Relaxed structures from a DFT study of interstitial H in Sb2Te3 (R-3m)

They can include metastable forms and reference structures, such as a clean host or a free molecule. Learned potentials proposed many of the starting structures, and made any amorphous part.

A periodic cell (HSb20Te30, charge +1), relaxed in r2SCAN+rVV10:
51
Lattice="10.7161 -3.7122 0 -4.2864 2.4748 -10.3073 0 14.8487 0" pbc="T T T"
Te -0.025 2.48 -10.299
Te 6.41 6.162 -10.293
Te -0.014 9.913 -10.288
Te 4.272 9.909 -10.279
Te -2.156 13.62 -10.296
Te 2.129 13.621 -10.297
Te 6.409 13.616 -10.305
Sb 6.418 8.506 -8.448
Sb 2.127 1.232 -8.329
Sb 6.394 1.254 -8.349
Sb -0.036 4.93 -8.336
Sb 4.255 4.906 -8.313
Sb -2.136 8.63 -8.32
Sb -0.035 12.385 -8.326
Sb 4.257 12.419 -8.326
Sb -2.146 16.103 -8.297
Sb 2.14 8.731 -8.237
Te -2.182 11.122 -6.653
Te 4.25 0.04 -6.616
Te -2.198 3.745 -6.624
Te 2.091 3.725 -6.621
Te 6.388 3.718 -6.626
Te -0.027 7.417 -6.619
Te 4.273 7.402 -6.649
Te 6.381 11.113 -6.627
Te 2.103 11.191 -6.585
Te -0.04 14.875 -6.609
H 6.405 12.397 -5.116
Te 6.441 -1.206 -3.67
Te 0.005 2.439 -3.702
Te 2.129 6.219 -3.672
Te 6.428 6.199 -3.669
Te 0.015 9.903 -3.672
Te 4.299 9.883 -3.666
Te 8.577 9.874 -3.68
Te 2.147 13.604 -3.68
Te 4.285 2.514 -3.643
Te 8.543 2.522 -3.639
Sb 8.57 -2.507 -1.966
Sb 2.134 1.252 -1.965
Sb -0.036 4.909 -2.042
Sb 4.227 5.01 -1.97
Sb 8.566 5.017 -1.978
Sb 6.416 8.668 -1.956
Sb -0.022 12.392 -1.975
Sb 4.25 12.374 -1.988
Sb 2.135 8.7 -1.941
Sb 6.389 1.441 -1.846
Te 8.549 0.005 -0.013
Te 2.115 3.718 -0.008
Te 6.41 3.759 -0.003

A periodic cell (HSb20Te30, charge -1), relaxed in r2SCAN+rVV10:
51
Lattice="10.7161 -3.7122 0 -4.2864 2.4748 -10.3073 0 14.8487 0" pbc="T T T"
Te -0.089 2.484 -10.297
Te 4.247 2.506 -10.286
Te -0.03 9.903 -10.291
Te -2.216 13.543 -10.306
Te 4.294 9.898 -10.247
H 6.297 7.421 -9.184
Sb 2.101 1.275 -8.403
Sb 6.369 1.256 -8.392
Sb -0.064 4.952 -8.384
Sb -2.152 8.621 -8.386
Sb 4.245 4.961 -8.295
Sb 2.132 8.677 -8.34
Sb -0.022 12.378 -8.336
Sb 4.304 12.419 -8.22
Sb -2.209 16.086 -8.241
Sb 6.4 8.819 -8.076
Te 4.18 0.121 -6.65
Te 6.37 3.728 -6.654
Te -2.181 3.759 -6.669
Te 2.083 3.767 -6.653
Te -0.084 7.478 -6.636
Te -2.184 11.104 -6.649
Te 2.094 11.151 -6.624
Te -0.052 14.862 -6.604
Te 4.223 7.515 -6.535
Te 6.352 11.598 -6.312
Te -0.015 2.23 -3.874
Te 2.151 6.12 -3.812
Te 6.378 -1.193 -3.663
Te 4.263 2.462 -3.671
Te 8.499 2.48 -3.709
Te 6.423 6.154 -3.693
Te -0.017 9.881 -3.675
Te 4.307 9.864 -3.671
Te 8.546 9.864 -3.651
Te 2.14 13.498 -3.672
Sb -0.033 4.904 -2.189
Sb 2.053 1.19 -2.062
Sb 8.543 -2.488 -2.016
Sb 4.252 4.937 -2
Sb 8.539 4.924 -1.976
Sb 2.084 8.618 -2.005
Sb 6.417 8.661 -1.958
Sb 6.351 1.224 -1.927
Sb -0.021 12.342 -1.921
Sb 4.236 12.319 -1.905
Te -0.016 7.097 -0.301
Te 2.088 3.67 -0.051
Te 6.39 3.748 -0.012
Te 6.415 11.131 -0.009
Te 10.67 11.131 -0.012

A periodic cell (HSb20Te30, atomic moments summing to 0.6 μB), relaxed in r2SCAN+rVV10:
51
Lattice="10.7161 -3.7122 0 -4.2864 2.4748 -10.3073 0 14.8487 0" pbc="T T T"
Te -0.031 9.89 -10.295
Te 4.29 9.896 -10.25
Te -2.199 13.586 -10.281
Te 2.121 13.606 -10.296
H 6.375 7.487 -9.341
Sb 6.375 1.247 -8.379
Sb 2.1 1.263 -8.366
Sb -0.053 4.959 -8.382
Sb -2.167 8.613 -8.368
Sb 4.239 4.921 -8.345
Sb 2.124 8.67 -8.342
Sb -0.033 12.371 -8.337
Sb 4.256 12.421 -8.25
Sb -2.196 16.112 -8.257
Sb 6.406 8.845 -8.078
Te 6.37 3.72 -6.656
Te 4.188 0.09 -6.63
Te -2.19 3.771 -6.648
Te 2.074 3.754 -6.642
Te 4.258 7.448 -6.619
Te -0.067 7.452 -6.64
Te -2.198 11.114 -6.643
Te 2.089 11.146 -6.615
Te -0.058 14.857 -6.615
Te 6.354 11.493 -6.362
Te -0.02 2.3 -3.81
Te 6.385 -1.22 -3.684
Te 4.255 2.462 -3.68
Te 8.516 2.486 -3.701
Te 2.13 6.163 -3.739
Te 6.422 6.168 -3.676
Te 4.293 9.85 -3.658
Te 8.549 9.835 -3.661
Te -0.013 9.875 -3.67
Te 2.137 13.531 -3.676
Sb -0.053 4.886 -2.168
Sb 8.535 -2.508 -2.017
Sb 2.076 1.201 -2.013
Sb 6.362 1.241 -1.961
Sb 4.244 4.942 -1.994
Sb 8.533 4.953 -1.975
Sb 2.099 8.655 -1.971
Sb 6.408 8.654 -1.932
Sb 4.227 12.342 -1.945
Sb -0.03 12.355 -1.938
Te -0.03 7.14 -0.21
Te 4.213 0.002 -0.005
Te 8.527 -0.011 -0.017
Te 2.089 3.68 -0.04
Te 6.387 3.731 -0.01
Te 10.667 11.128 -0.012

A periodic cell (HSb20Te30, charge +1), relaxed in r2SCAN+rVV10:
51
Lattice="10.7161 -3.7122 0 -4.2864 2.4748 -10.3073 0 14.8487 0" pbc="T T T"
Te -4.266 2.474 -10.277
Te 0.006 2.479 -10.281
Te -2.139 6.194 -10.304
Te 2.126 6.196 -10.301
Te 6.426 6.199 -10.295
Te 4.276 9.876 -10.284
Te -2.136 13.629 -10.262
Te 2.143 13.632 -10.255
Te -0.006 10.028 -10.249
Sb 2.155 1.281 -8.292
Sb 6.461 1.253 -8.304
Sb 0.014 4.959 -8.335
Sb 4.275 4.986 -8.34
Sb -2.171 8.649 -8.306
Sb 2.138 8.632 -8.305
Sb 6.434 8.667 -8.317
Sb 4.272 12.322 -8.344
Sb -2.155 16.123 -8.285
Sb 0.002 12.478 -8.167
Te 4.285 -0.043 -6.652
Te -2.169 3.75 -6.601
Te 2.127 3.775 -6.606
Te 6.389 3.758 -6.614
Te -0.03 7.429 -6.612
Te 4.262 7.44 -6.619
Te -2.168 11.14 -6.598
Te 2.134 11.127 -6.607
Te 6.415 11.144 -6.614
Te -0.012 14.945 -6.526
Te 4.313 2.05 -3.936
Te 6.48 -1.296 -3.655
Te 0.021 2.462 -3.666
Te 8.596 2.453 -3.678
Te -0.005 9.914 -3.671
Te 8.606 9.893 -3.655
Te 2.185 6.245 -3.6
Te 6.409 6.243 -3.611
Te 4.311 9.922 -3.645
Te 2.138 13.55 -3.638
H 4.355 3.553 -2.983
Sb 2.12 1.184 -1.969
Sb 6.467 1.154 -1.976
Sb 8.546 4.943 -1.981
Sb 0.01 4.972 -1.96
Sb 2.095 8.759 -1.953
Sb 8.591 -2.465 -1.943
Sb 6.459 8.746 -1.947
Sb -0.017 12.374 -1.915
Sb 4.279 12.379 -1.926
Sb 4.268 5.277 -1.749
Te 8.567 0.013 -0.002

A periodic cell (HSb20Te30, charge +1), relaxed in r2SCAN+rVV10:
51
Lattice="10.7161 -3.7122 0 -4.2864 2.4748 -10.3073 0 14.8487 0" pbc="T T T"
Sb 2.367 8.776 -8.523
Sb 4.26 4.936 -8.367
Sb -2.224 8.671 -8.404
Sb 0.003 12.359 -8.365
Sb 2.119 1.219 -8.342
Sb 6.408 1.222 -8.348
Sb -0.033 4.87 -8.346
Sb 6.479 8.638 -8.323
Sb 4.301 12.419 -8.324
Sb -2.177 16.032 -8.318
Te 6.371 3.713 -6.66
Te 4.275 7.444 -6.679
Te -0.03 7.454 -6.71
Te 2.146 11.135 -6.677
Te 4.258 0.031 -6.627
Te -2.197 3.696 -6.639
Te 2.097 3.704 -6.648
Te -2.163 11.123 -6.645
Te 6.397 11.149 -6.623
Te -0.035 14.837 -6.639
H -1.052 6.836 -5.399
Te 6.418 -1.274 -3.681
Te -0.018 2.446 -3.696
Te 4.268 2.437 -3.687
Te 2.126 6.172 -3.694
Te 6.412 6.166 -3.72
Te -0.002 9.874 -3.695
Te 4.293 9.852 -3.71
Te 8.577 9.872 -3.706
Te 2.176 13.579 -3.732
Te 8.521 2.403 -3.645
Sb 0.057 12.418 -2.074
Sb 8.551 -2.485 -1.985
Sb 2.105 1.255 -2.019
Sb -0.011 4.925 -1.963
Sb 4.246 4.947 -1.987
Sb 8.529 4.943 -2.046
Sb 2.131 8.647 -1.986
Sb 6.407 8.653 -2.019
Sb 4.293 12.324 -2.006
Sb 6.316 1.186 -1.905
Te 4.242 -0.039 -0.017
Te 8.538 -0.019 -0.019
Te 2.118 3.693 -0.037
Te 6.393 3.701 -0.026
Te 10.68 3.708 -0.023
Te 4.271 7.409 -0.024
Te 8.601 7.439 -0.013
Te 2.128 11.123 -0.016
Te 6.414 11.117 -0.016
Te 10.699 11.115 -0.018

A periodic cell (HSb20Te30, atomic moments summing to 0.6 μB), relaxed in r2SCAN+rVV10:
51
Lattice="10.7161 -3.7122 0 -4.2864 2.4748 -10.3073 0 14.8487 0" pbc="T T T"
Te 4.307 9.918 -10.299
Te 2.171 13.637 -10.298
Sb 1.972 1.36 -8.439
Sb 4.291 4.942 -8.373
Sb -0.007 5.015 -8.358
Sb 6.454 8.623 -8.354
Sb -2.143 8.673 -8.365
Sb 2.159 8.671 -8.363
Sb 0.03 12.38 -8.364
Sb -2.149 16.073 -8.401
Sb 6.502 1.219 -8.288
Sb 4.355 12.341 -8.296
H 3.331 0.616 -7.28
Te 2.092 3.746 -6.67
Te 4.281 7.429 -6.655
Te 6.463 11.082 -6.655
Te -0.013 14.894 -6.682
Te -2.08 3.739 -6.642
Te 6.422 3.738 -6.647
Te -0.008 7.465 -6.647
Te -2.136 11.146 -6.643
Te 2.15 11.145 -6.643
Te 4.672 -0.17 -6.333
Te 6.496 -1.296 -3.689
Te -0.03 2.485 -3.718
Te 4.317 2.465 -3.711
Te 8.582 2.489 -3.711
Te 2.159 6.157 -3.712
Te 6.451 6.209 -3.677
Te 0.022 9.895 -3.688
Te 4.316 9.888 -3.686
Te 8.615 9.893 -3.68
Te 2.169 13.598 -3.705
Sb 8.617 -2.469 -1.955
Sb 2.141 1.241 -2.012
Sb 6.456 1.244 -2.011
Sb -0.027 4.941 -2.009
Sb 4.286 4.957 -2.016
Sb 8.567 4.961 -1.994
Sb 2.14 8.655 -2.002
Sb 6.44 8.696 -1.953
Sb 0.01 12.391 -1.994
Sb 4.301 12.359 -2.001
Te 4.21 0.067 -0.068
Te 0.02 0.004 -0.013
Te 8.575 -0.009 -0.003
Te 2.119 3.729 -0.025
Te 6.447 3.719 -0.04
Te 0.006 7.415 -0.032
Te 4.297 7.426 -0.018
Te 2.167 11.124 -0.022

A periodic cell (HSb20Te30, atomic moments summing to 0.5 μB), relaxed in r2SCAN+rVV10:
51
Lattice="10.7161 -3.7122 0 -4.2864 2.4748 -10.3073 0 14.8487 0" pbc="T T T"
Te 4.317 2.527 -10.305
Te -4.234 9.933 -10.305
Sb -2.147 8.714 -8.355
Sb 2.073 8.737 -8.41
Sb 4.314 12.389 -8.358
Sb 2.179 1.282 -8.331
Sb 6.456 1.262 -8.337
Sb 0.042 5.011 -8.342
Sb 4.31 4.983 -8.32
Sb 6.464 8.72 -8.305
Sb 0.022 12.42 -8.337
Sb -2.112 16.134 -8.344
Te 0.018 7.495 -6.657
Te 2.134 11.183 -6.656
Te 4.297 0.041 -6.642
Te -2.128 3.779 -6.635
Te 2.159 3.763 -6.626
Te 6.446 3.762 -6.629
Te 4.267 7.522 -6.609
Te -2.127 11.187 -6.617
Te 6.441 11.195 -6.634
Te 0.014 14.91 -6.638
H 5.357 6.837 -5.091
Te 6.47 -1.194 -3.678
Te 0.045 2.495 -3.689
Te 4.329 2.494 -3.687
Te 8.649 2.512 -3.667
Te 2.176 6.22 -3.7
Te 6.487 6.174 -3.747
Te 0.044 9.904 -3.662
Te 4.323 9.947 -3.688
Te 8.611 9.931 -3.691
Te 2.184 13.629 -3.691
Sb 8.599 -2.435 -1.992
Sb 2.169 1.266 -1.976
Sb 6.466 1.303 -1.968
Sb 0.043 4.97 -1.98
Sb 4.299 4.979 -2.018
Sb 2.203 8.698 -1.954
Sb 6.448 8.722 -2
Sb 0.018 12.395 -1.98
Sb 4.312 12.439 -1.979
Sb 8.731 4.933 -1.912
Te 0.022 0.042 -0.011
Te 4.319 0.048 -0.004
Te 2.187 3.748 -0.008
Te 6.462 3.757 -0.012
Te 4.295 7.471 -0.017
Te 8.601 7.463 -0.004
Te 2.154 11.184 -0.004
Te 6.456 11.167 -0.02

A periodic cell (HSb20Te30, charge -1), relaxed in r2SCAN+rVV10:
51
Lattice="10.7161 -3.7122 0 -4.2864 2.4748 -10.3073 0 14.8487 0" pbc="T T T"
Te -0.002 2.5 -10.274
Te -2.131 6.179 -10.253
Te -4.25 9.922 -10.283
Te 0.034 9.894 -10.262
Te 4.288 9.892 -10.255
Te -2.123 13.609 -10.269
Te 2.204 13.663 -10.306
Te 2.152 6.238 -10.241
Sb 4.305 4.849 -8.417
Sb 0.112 12.443 -8.392
Sb -2.23 16.124 -8.404
Sb 2.126 1.216 -8.332
Sb 6.442 1.247 -8.319
Sb 0.027 4.962 -8.273
Sb -2.129 8.695 -8.291
Sb 4.271 12.39 -8.336
Sb 6.431 8.636 -8.246
Sb 2.187 8.677 -8.223
Te 4.216 0.04 -6.65
Te -0.002 14.881 -6.655
Te -2.156 3.723 -6.623
Te 2.185 3.732 -6.639
Te 6.407 3.701 -6.618
Te 4.3 7.422 -6.59
Te -0.008 7.451 -6.568
Te -2.137 11.11 -6.635
Te 2.136 11.198 -6.579
Te 6.408 11.184 -6.618
H 8.525 12.341 -4.777
Te 8.641 9.448 -3.787
Te 6.123 -0.981 -3.725
Te 0.299 2.634 -3.715
Te 4.352 9.898 -3.656
Te 4.32 2.507 -3.601
Te 8.604 2.465 -3.621
Te 2.2 6.218 -3.641
Te 6.432 6.16 -3.602
Te 0.076 9.853 -3.621
Te 2.104 13.611 -3.626
Sb 8.554 -2.525 -3.029
Sb 4.238 12.422 -1.956
Sb 2.153 1.27 -1.871
Sb 6.42 1.294 -1.862
Sb 8.601 4.948 -1.935
Sb 0.026 4.989 -1.89
Sb 4.286 4.977 -1.941
Sb 6.448 8.649 -1.89
Sb 2.213 8.673 -1.945
Sb 0.016 12.345 -1.893
Te 10.661 -3.68 -0.013
Te 8.597 -0.038 -0.009

A periodic cell (HSb38Te57, charge -1), relaxed in r2SCAN+rVV10:
96
Lattice="-4.2864 9.8991 -10.3073 -15.0026 3.7122 0 -4.2864 12.3739 10.3073" pbc="T T T"
Te -19.282 13.605 -10.294
Sb -8.599 12.346 -8.387
Sb -12.876 12.358 -8.373
Sb -17.187 12.331 -8.303
Te -4.309 7.425 -6.654
Te -14.977 11.109 -6.689
Te -10.711 11.123 -6.685
Te -6.452 11.121 -6.683
Te -17.142 14.832 -6.659
Te -12.855 14.823 -6.697
Te -8.593 14.824 -6.689
Te -4.299 9.889 -3.657
Te -6.453 13.61 -3.656
Te -8.606 17.327 -3.657
Te -10.73 6.231 -3.62
Te -6.43 6.176 -3.63
Te -17.133 9.943 -3.624
Te -12.86 9.912 -3.642
Te -8.577 9.909 -3.643
Te -15.001 13.606 -3.646
Te -10.72 13.605 -3.64
Te -17.187 17.299 -3.624
Te -12.84 17.288 -3.615
Sb -14.994 8.679 -1.958
Sb -10.715 8.689 -1.959
Sb -6.424 8.668 -1.966
Sb -17.135 12.389 -1.963
Sb -19.302 16.079 -1.97
Sb -6.422 16.105 -1.985
Sb -8.589 19.807 -1.971
Sb -12.854 4.968 -1.946
Sb -8.591 4.975 -1.921
Sb -4.259 4.981 -1.925
Sb -12.839 12.38 -1.937
Sb -8.565 12.392 -1.938
Sb -15.013 16.069 -1.95
Sb -10.702 16.075 -1.947
Sb -17.16 19.778 -1.917
Sb -12.846 19.762 -1.927
Te -17.081 22.296 -0.058
Te -10.719 3.679 -0.003
Te -6.429 3.654 -0.044
Te -2.129 3.717 0.013
Te -12.864 7.423 0.001
Te -8.582 7.435 0.003
Te -4.288 7.444 0.011
Te -15.008 11.139 0.004
Te -10.723 11.148 0.015
Te -6.452 11.123 0.016
Te -12.867 14.84 0.011
Te -8.57 14.84 0.013
Te -17.174 14.852 0.004
Te -19.335 18.542 -0.028
Te -15.008 18.544 0
Te -10.719 18.531 0.015
Te -21.465 22.274 -0.014
Te -12.903 22.289 -0.034
Sb -19.213 21.074 1.816
Sb -6.449 6.067 1.851
Sb -10.734 6.152 1.922
Sb -15.051 13.6 1.941
Sb -17.186 17.319 1.938
Sb -15.015 21.021 1.936
Sb -10.811 21.064 1.865
Sb -15.022 6.167 1.98
Sb -17.177 9.884 1.973
Sb -12.878 9.891 1.958
Sb -8.555 9.882 1.992
Sb -4.349 9.873 2.006
Sb -10.73 13.601 1.953
Sb -6.45 13.618 1.99
Sb -12.863 17.319 1.972
Sb -8.56 17.326 2.001
Te -10.727 8.582 3.603
Te -6.446 8.625 3.649
Te -12.891 12.376 3.631
Te -15.062 16.101 3.604
Te -6.361 16.112 3.603
Te -17.154 19.818 3.601
Te -12.861 19.8 3.633
Te -15.009 8.657 3.65
Te -17.161 12.365 3.655
Te -8.589 12.384 3.666
Te -19.287 16.091 3.66
Te -10.709 16.074 3.656
H -10.713 13.592 5.527
Te -10.736 10.692 6.536
Te -13.241 15.06 6.521
Te -8.237 15.054 6.556
Te -15.007 11.142 6.657
Te -6.456 11.149 6.673
Te -17.177 14.833 6.692
Te -19.265 18.552 6.698
Sb -10.747 13.595 7.235
Sb -15.019 13.62 8.383
Sb -6.409 13.613 8.398

A periodic cell (HSb38Te57, charge +1), relaxed in r2SCAN+rVV10:
96
Lattice="-4.2864 9.8991 -10.3073 -15.0026 3.7122 0 -4.2864 12.3739 10.3073" pbc="T T T"
Te -4.287 9.902 -10.298
Sb -17.154 12.404 -8.333
Sb -12.838 12.393 -8.337
Sb -8.578 12.376 -8.332
Te -4.286 7.391 -6.647
Te -10.716 11.142 -6.625
Te -6.427 11.148 -6.616
Te -15 11.159 -6.599
Te -17.149 14.86 -6.618
Te -12.858 14.855 -6.623
Te -8.568 14.852 -6.624
H -4.287 8.695 -5.072
Te -10.72 6.178 -3.684
Te -6.435 6.169 -3.692
Te -17.146 9.883 -3.689
Te -12.858 9.89 -3.685
Te -8.579 9.884 -3.703
Te -4.287 9.919 -3.678
Te -14.997 13.613 -3.684
Te -10.716 13.611 -3.694
Te -6.42 13.655 -3.665
Te -12.862 17.323 -3.684
Te -8.591 17.345 -3.698
Te -17.153 17.372 -3.655
Sb -12.866 4.944 -1.98
Sb -8.584 4.946 -1.977
Sb -4.277 4.946 -1.986
Sb -10.736 8.647 -1.973
Sb -6.443 8.619 -1.978
Sb -14.996 8.655 -1.977
Sb -17.113 12.349 -1.977
Sb -8.572 12.326 -2.038
Sb -12.855 12.372 -1.984
Sb -15.01 16.098 -1.972
Sb -10.733 16.091 -1.988
Sb -6.454 16.149 -2.007
Sb -12.849 19.798 -1.978
Sb -8.573 19.812 -1.975
Sb -17.11 19.853 -1.989
Sb -19.288 16.308 -1.847
Te -10.718 3.716 0.006
Te -6.43 3.711 0.009
Te -2.146 3.712 -0.003
Te -12.858 7.424 -0.006
Te -8.571 7.42 -0.005
Te -4.291 7.419 -0.012
Te -15.004 11.138 -0.014
Te -10.715 11.13 -0.015
Te -6.432 11.132 -0.008
Te -12.861 14.844 -0.008
Te -8.57 14.831 0.009
Te -17.145 14.852 0.001
Te -19.289 18.592 -0.021
Te -15.003 18.567 -0.002
Te -10.719 18.559 -0.003
Te -21.427 22.279 0.006
Te -17.151 22.284 0.012
Te -12.86 22.271 0.01
Sb -8.572 17.175 1.871
Sb -15.014 6.191 1.982
Sb -10.714 6.188 1.983
Sb -6.423 6.192 1.983
Sb -17.149 9.894 1.977
Sb -12.854 9.889 1.979
Sb -8.567 9.903 1.965
Sb -4.285 9.888 1.971
Sb -15.012 13.61 1.976
Sb -10.744 13.581 1.973
Sb -6.422 13.562 2
Sb -17.124 17.311 1.994
Sb -12.852 17.32 1.966
Sb -15.006 21.041 1.976
Sb -10.734 21.049 1.984
Sb -19.29 21.104 2.061
Te -15.006 8.67 3.679
Te -10.72 8.664 3.679
Te -6.432 8.665 3.678
Te -17.148 12.374 3.678
Te -12.867 12.365 3.684
Te -8.574 12.36 3.681
Te -19.278 16.067 3.688
Te -14.999 16.084 3.684
Te -10.713 16.056 3.653
Te -6.44 16.056 3.667
Te -17.145 19.798 3.693
Te -12.865 19.797 3.679
Te -6.427 11.138 6.627
Te -15.003 11.161 6.62
Te -10.7 11.155 6.617
Te -17.145 14.849 6.625
Te -8.572 14.841 6.623
Te -12.856 14.851 6.627
Te -19.293 18.553 6.623
Sb -15.004 13.619 8.333
Sb -10.716 13.626 8.335
Sb -6.434 13.615 8.325

A periodic cell (HSb38Te57, charge -1), relaxed in r2SCAN+rVV10:
96
Lattice="-4.2864 9.8991 -10.3073 -15.0026 3.7122 0 -4.2864 12.3739 10.3073" pbc="T T T"
Te -19.278 13.601 -10.3
Sb -12.864 12.356 -8.369
Sb -8.589 12.356 -8.364
Sb -17.176 12.342 -8.289
Te -14.978 11.115 -6.659
Te -12.854 14.82 -6.662
Te -4.301 7.424 -6.623
Te -10.72 11.127 -6.65
Te -6.454 11.124 -6.647
Te -17.15 14.831 -6.619
Te -8.595 14.83 -6.648
Te -10.729 6.223 -3.664
Te -6.433 6.171 -3.669
Te -17.131 9.926 -3.668
Te -12.857 9.907 -3.682
Te -8.577 9.902 -3.68
Te -4.298 9.881 -3.692
Te -14.998 13.598 -3.683
Te -10.718 13.597 -3.676
Te -6.449 13.601 -3.692
Te -17.185 17.279 -3.664
Te -12.847 17.279 -3.658
Te -8.596 17.317 -3.694
Sb -12.866 4.959 -1.973
Sb -15.001 8.67 -1.975
Sb -10.726 8.678 -1.978
Sb -6.441 8.658 -1.981
Sb -17.142 12.378 -1.985
Sb -12.851 12.369 -1.952
Sb -8.577 12.383 -1.952
Sb -19.313 16.068 -1.989
Sb -15.025 16.051 -1.96
Sb -10.716 16.066 -1.973
Sb -6.434 16.09 -1.992
Sb -17.167 19.768 -1.952
Sb -8.602 19.798 -1.994
Sb -8.609 4.964 -1.941
Sb -4.273 4.974 -1.945
Sb -12.855 19.744 -1.947
Te -17.084 22.301 -0.075
Te -10.722 3.68 -0.01
Te -6.425 3.668 -0.034
Te -2.132 3.717 0.01
Te -12.863 7.422 0
Te -8.585 7.435 0.006
Te -4.287 7.445 0.012
Te -15.008 11.141 0.011
Te -10.726 11.147 0.017
Te -6.453 11.119 0.019
Te -17.171 14.849 0.004
Te -12.87 14.841 0.01
Te -8.574 14.84 0.009
Te -19.333 18.546 -0.026
Te -15.019 18.545 -0.004
Te -10.721 18.533 0.017
Te -21.464 22.264 -0.01
Te -12.893 22.289 -0.03
Sb -19.205 21.081 1.835
Sb -6.436 6.075 1.869
Sb -15.018 21.038 1.943
Sb -10.806 21.077 1.873
Sb -15.01 6.175 1.993
Sb -10.722 6.161 1.952
Sb -17.165 9.894 1.994
Sb -12.866 9.896 1.982
Sb -8.545 9.879 2.007
Sb -4.335 9.884 2.022
Sb -15.031 13.614 1.974
Sb -10.715 13.611 1.985
Sb -6.437 13.635 1.993
Sb -17.179 17.322 1.958
Sb -12.858 17.335 1.983
Sb -8.549 17.337 2.023
Te -15.069 16.12 3.645
Te -6.35 16.124 3.616
Te -17.151 19.82 3.637
Te -10.729 8.585 3.651
Te -6.445 8.632 3.684
Te -15.015 8.656 3.691
Te -17.165 12.37 3.698
Te -12.878 12.373 3.684
Te -8.584 12.375 3.693
Te -19.303 16.1 3.696
Te -10.731 16.095 3.696
Te -12.874 19.815 3.657
H -10.716 13.599 5.539
Te -10.723 10.718 6.518
Te -13.212 15.045 6.511
Te -8.231 15.051 6.525
Te -15.011 11.133 6.621
Te -6.456 11.145 6.632
Te -17.193 14.839 6.638
Te -19.263 18.56 6.645
Sb -10.721 13.603 7.28
Sb -15.039 13.617 8.358
Sb -6.412 13.612 8.368

A periodic cell (HSb38Te57, atomic moments summing to 0.6 μB), relaxed in r2SCAN+rVV10:
96
Lattice="-4.2864 9.8991 -10.3073 -15.0026 3.7122 0 -4.2864 12.3739 10.3073" pbc="T T T"
Sb -17.128 12.385 -8.372
Sb -12.855 12.362 -8.351
Sb -8.582 12.376 -8.366
Te -4.273 7.461 -6.641
Te -10.713 11.141 -6.644
Te -14.995 11.157 -6.64
Te -6.43 11.153 -6.634
Te -12.859 14.824 -6.647
Te -8.584 14.844 -6.632
Te -17.131 14.854 -6.644
Te -10.731 6.198 -3.728
Te -6.4 6.214 -3.706
Te -17.138 9.918 -3.67
Te -12.849 9.915 -3.673
Te -8.561 9.92 -3.665
Te -4.272 9.907 -3.665
Te -14.973 13.598 -3.653
Te -6.432 13.592 -3.65
Te -12.86 17.296 -3.664
Te -8.578 17.304 -3.669
Te -10.709 13.602 -3.65
Te -17.164 17.279 -3.648
Sb -8.57 4.898 -2.14
Sb -12.858 4.943 -1.989
Sb -14.992 8.671 -1.982
Sb -10.707 8.664 -1.976
Sb -6.425 8.677 -1.965
Sb -17.134 12.382 -1.97
Sb -14.995 16.07 -1.956
Sb -6.432 16.075 -1.964
Sb -17.156 19.766 -1.967
Sb -12.866 19.788 -1.987
Sb -8.572 19.797 -1.981
Sb -4.28 4.97 -1.949
Sb -12.828 12.366 -1.927
Sb -8.568 12.376 -1.934
Sb -19.306 16.073 -1.919
Sb -10.709 16.079 -1.946
Te -8.566 7.168 -0.187
Te -10.701 3.687 -0.045
Te -6.43 3.699 -0.031
Te -2.139 3.721 -0.008
Te -12.851 7.417 -0.012
Te -4.283 7.448 0.025
Te -14.995 11.134 0.023
Te -17.147 14.844 0.038
Te -12.85 14.844 0.036
Te -8.573 14.854 0.033
Te -19.292 18.562 0.02
Te -15.012 18.561 -0.003
Te -10.714 18.567 0.008
Te -21.427 22.28 -0.01
Te -17.131 22.273 -0.039
Te -12.859 22.277 -0.018
Te -10.68 11.123 0.056
Te -6.463 11.135 0.07
H -8.567 8.73 1.007
Sb -10.717 6.142 1.939
Sb -6.417 6.146 1.957
Sb -15.001 6.195 1.977
Sb -17.139 9.901 1.986
Sb -12.844 9.901 1.961
Sb -4.295 9.903 1.987
Sb -14.998 13.604 2.007
Sb -10.7 13.664 2.047
Sb -17.149 17.324 1.991
Sb -12.867 17.341 1.982
Sb -8.567 17.369 1.959
Sb -15.002 21.041 1.961
Sb -19.272 21.055 1.973
Sb -10.718 21.057 1.977
Sb -6.436 13.666 2.063
Sb -8.573 10.068 2.273
Te -15.003 8.649 3.681
Te -10.717 8.625 3.692
Te -6.433 8.64 3.711
Te -12.851 12.348 3.7
Te -17.147 12.366 3.701
Te -19.285 16.101 3.711
Te -15 16.093 3.7
Te -10.735 16.15 3.69
Te -6.394 16.167 3.69
Te -17.139 19.822 3.681
Te -12.86 19.825 3.679
Te -8.564 12.734 3.929
Te -12.857 14.71 6.518
Te -15.018 11.082 6.617
Te -10.71 11.095 6.613
Te -6.435 11.134 6.619
Te -17.15 14.839 6.608
Te -8.566 14.911 6.627
Te -19.286 18.572 6.62
Sb -14.989 13.587 8.279
Sb -10.723 13.587 8.297
Sb -6.429 13.62 8.321
Te -19.286 16.09 10.283
